Relaxed structures: HfNb3

In HfNb3, every Nb atom was replaced by Ti, Mo or W. Each began in the structure of HfNb3, and the atoms and the lattice relaxed within its symmetry.

HfNb3 (P4/mmm), relaxed in r2SCAN (our DFT code):
{"group": "P4/mmm", "cell": {"a": 4.754, "c": 3.346}, "sites": [["Hf", "1a", 0, 0, 0], ["Nb", "1c", 0.5, 0.5, 0], ["Nb", "2e", 0, 0.5, 0.5]]}

HfNb3 (P4/mmm), relaxed in PBEsol (our DFT code):
{"group": "P4/mmm", "cell": {"a": 4.696, "c": 3.324}, "sites": [["Hf", "1a", 0, 0, 0], ["Nb", "1c", 0.5, 0.5, 0], ["Nb", "2e", 0, 0.5, 0.5]]}

HfNb3 (P4/mmm), relaxed in OFR2 (VASP):
{"group": "P4/mmm", "cell": {"a": 4.712, "c": 3.33}, "sites": [["Hf", "1a", 0, 0, 0], ["Nb", "1c", 0.5, 0.5, 0], ["Nb", "2e", 0, 0.5, 0.5]]}

HfNb3 (P4/mmm), relaxed in r2SCAN+SOC (our DFT code):
{"group": "P4/mmm", "cell": {"a": 4.752, "c": 3.346}, "sites": [["Hf", "1a", 0, 0, 0], ["Nb", "1c", 0.5, 0.5, 0], ["Nb", "2e", 0, 0.5, 0.5]]}

HfNb3 (P4/mmm), relaxed in HSE06 (our DFT code):
{"group": "P4/mmm", "cell": {"a": 4.742, "c": 3.353}, "sites": [["Hf", "1a", 0, 0, 0], ["Nb", "1c", 0.5, 0.5, 0], ["Nb", "2e", 0, 0.5, 0.5]]}

HfNb3 (P4/mmm), relaxed in optB88-vdW (SIESTA):
{"group": "P4/mmm", "cell": {"a": 4.748, "c": 3.358}, "sites": [["Hf", "1a", 0, 0, 0], ["Nb", "1c", 0.5, 0.5, 0], ["Nb", "2e", 0, 0.5, 0.5]]}

HfTi3 (P4/mmm), relaxed in r2SCAN (our DFT code):
{"group": "P4/mmm", "cell": {"a": 4.21, "c": 4.203}, "sites": [["Hf", "1a", 0, 0, 0], ["Ti", "1c", 0.5, 0.5, 0], ["Ti", "2e", 0, 0.5, 0.5]]}

HfTi3 (started in P4/mmm), relaxed in PBEsol (our DFT code):
{"group": "Pm-3m", "cell": {"a": 4.153}, "sites": [["Hf", "1a", 0, 0, 0], ["Ti", "3c", 0, 0.5, 0.5]]}

HfTi3 (P4/mmm), relaxed in OFR2 (VASP):
{"group": "P4/mmm", "cell": {"a": 4.179, "c": 4.172}, "sites": [["Hf", "1a", 0, 0, 0], ["Ti", "1c", 0.5, 0.5, 0], ["Ti", "2e", 0, 0.5, 0.5]]}

HfTi3 (P4/mmm), relaxed in r2SCAN+SOC (our DFT code):
{"group": "P4/mmm", "cell": {"a": 4.206, "c": 4.203}, "sites": [["Hf", "1a", 0, 0, 0], ["Ti", "1c", 0.5, 0.5, 0], ["Ti", "2e", 0, 0.5, 0.5]]}

HfTi3 (P4/mmm), relaxed in HSE06 (our DFT code):
{"group": "P4/mmm", "cell": {"a": 4.213, "c": 4.224}, "sites": [["Hf", "1a", 0, 0, 0], ["Ti", "1c", 0.5, 0.5, 0], ["Ti", "2e", 0, 0.5, 0.5]]}

HfTi3 (P4/mmm), relaxed in optB88-vdW (SIESTA):
{"group": "P4/mmm", "cell": {"a": 4.197, "c": 4.186}, "sites": [["Hf", "1a", 0, 0, 0], ["Ti", "1c", 0.5, 0.5, 0], ["Ti", "2e", 0, 0.5, 0.5]]}

HfMo3 (P4/mmm), relaxed in PBEsol (our DFT code):
{"group": "P4/mmm", "cell": {"a": 4.517, "c": 3.195}, "sites": [["Hf", "1a", 0, 0, 0], ["Mo", "1c", 0.5, 0.5, 0], ["Mo", "2e", 0, 0.5, 0.5]]}

HfMo3 (P4/mmm), relaxed in OFR2 (VASP):
{"group": "P4/mmm", "cell": {"a": 4.526, "c": 3.203}, "sites": [["Hf", "1a", 0, 0, 0], ["Mo", "1c", 0.5, 0.5, 0], ["Mo", "2e", 0, 0.5, 0.5]]}

HfMo3 (P4/mmm), relaxed in r2SCAN+SOC (our DFT code):
{"group": "P4/mmm", "cell": {"a": 4.548, "c": 3.219}, "sites": [["Hf", "1a", 0, 0, 0], ["Mo", "1c", 0.5, 0.5, 0], ["Mo", "2e", 0, 0.5, 0.5]]}

HfMo3 (P4/mmm), relaxed in HSE06 (our DFT code):
{"group": "P4/mmm", "cell": {"a": 4.532, "c": 3.215}, "sites": [["Hf", "1a", 0, 0, 0], ["Mo", "1c", 0.5, 0.5, 0], ["Mo", "2e", 0, 0.5, 0.5]]}

HfMo3 (P4/mmm), relaxed in optB88-vdW (SIESTA):
{"group": "P4/mmm", "cell": {"a": 4.571, "c": 3.234}, "sites": [["Hf", "1a", 0, 0, 0], ["Mo", "1c", 0.5, 0.5, 0], ["Mo", "2e", 0, 0.5, 0.5]]}

HfW3 (P4/mmm), relaxed in PBEsol (our DFT code):
{"group": "P4/mmm", "cell": {"a": 4.549, "c": 3.197}, "sites": [["Hf", "1a", 0, 0, 0], ["W", "1c", 0.5, 0.5, 0], ["W", "2e", 0, 0.5, 0.5]]}

HfW3 (P4/mmm), relaxed in OFR2 (VASP):
{"group": "P4/mmm", "cell": {"a": 4.556, "c": 3.203}, "sites": [["Hf", "1a", 0, 0, 0], ["W", "1c", 0.5, 0.5, 0], ["W", "2e", 0, 0.5, 0.5]]}

HfW3 (P4/mmm), relaxed in r2SCAN+SOC (our DFT code):
{"group": "P4/mmm", "cell": {"a": 4.578, "c": 3.217}, "sites": [["Hf", "1a", 0, 0, 0], ["W", "1c", 0.5, 0.5, 0], ["W", "2e", 0, 0.5, 0.5]]}

HfW3 (P4/mmm), relaxed in HSE06 (our DFT code):
{"group": "P4/mmm", "cell": {"a": 4.578, "c": 3.201}, "sites": [["Hf", "1a", 0, 0, 0], ["W", "1c", 0.5, 0.5, 0], ["W", "2e", 0, 0.5, 0.5]]}

HfW3 (P4/mmm), relaxed in optB88-vdW (SIESTA):
{"group": "P4/mmm", "cell": {"a": 4.6, "c": 3.237}, "sites": [["Hf", "1a", 0, 0, 0], ["W", "1c", 0.5, 0.5, 0], ["W", "2e", 0, 0.5, 0.5]]}

HfW3 (P4/mmm), held on the lattice of HfNb3, relaxed in r2SCAN (our DFT code):
{"group": "P4/mmm", "cell": {"a": 4.754, "c": 3.346}, "sites": [["Hf", "1a", 0, 0, 0], ["W", "1c", 0.5, 0.5, 0], ["W", "2e", 0, 0.5, 0.5]]}

HfW3 (P4/mmm), held on the lattice of HfNb3, relaxed in PBEsol (our DFT code):
{"group": "P4/mmm", "cell": {"a": 4.696, "c": 3.324}, "sites": [["Hf", "1a", 0, 0, 0], ["W", "1c", 0.5, 0.5, 0], ["W", "2e", 0, 0.5, 0.5]]}

HfW3 (P4/mmm), held on the lattice of HfNb3, relaxed in OFR2 (VASP):
{"group": "P4/mmm", "cell": {"a": 4.712, "c": 3.329}, "sites": [["Hf", "1a", 0, 0, 0], ["W", "1c", 0.5, 0.5, 0], ["W", "2e", 0, 0.5, 0.5]]}

HfW3 (P4/mmm), held on the lattice of HfNb3, relaxed in r2SCAN+SOC (our DFT code):
{"group": "P4/mmm", "cell": {"a": 4.752, "c": 3.346}, "sites": [["Hf", "1a", 0, 0, 0], ["W", "1c", 0.5, 0.5, 0], ["W", "2e", 0, 0.5, 0.5]]}

HfW3 (P4/mmm), held on the lattice of HfNb3, relaxed in HSE06 (our DFT code):
{"group": "P4/mmm", "cell": {"a": 4.742, "c": 3.351}, "sites": [["Hf", "1a", 0, 0, 0], ["W", "1c", 0.5, 0.5, 0], ["W", "2e", 0, 0.5, 0.5]]}

HfW3 (P4/mmm), held on the lattice of HfNb3, relaxed in optB88-vdW (SIESTA):
{"group": "P4/mmm", "cell": {"a": 4.748, "c": 3.357}, "sites": [["Hf", "1a", 0, 0, 0], ["W", "1c", 0.5, 0.5, 0], ["W", "2e", 0, 0.5, 0.5]]}
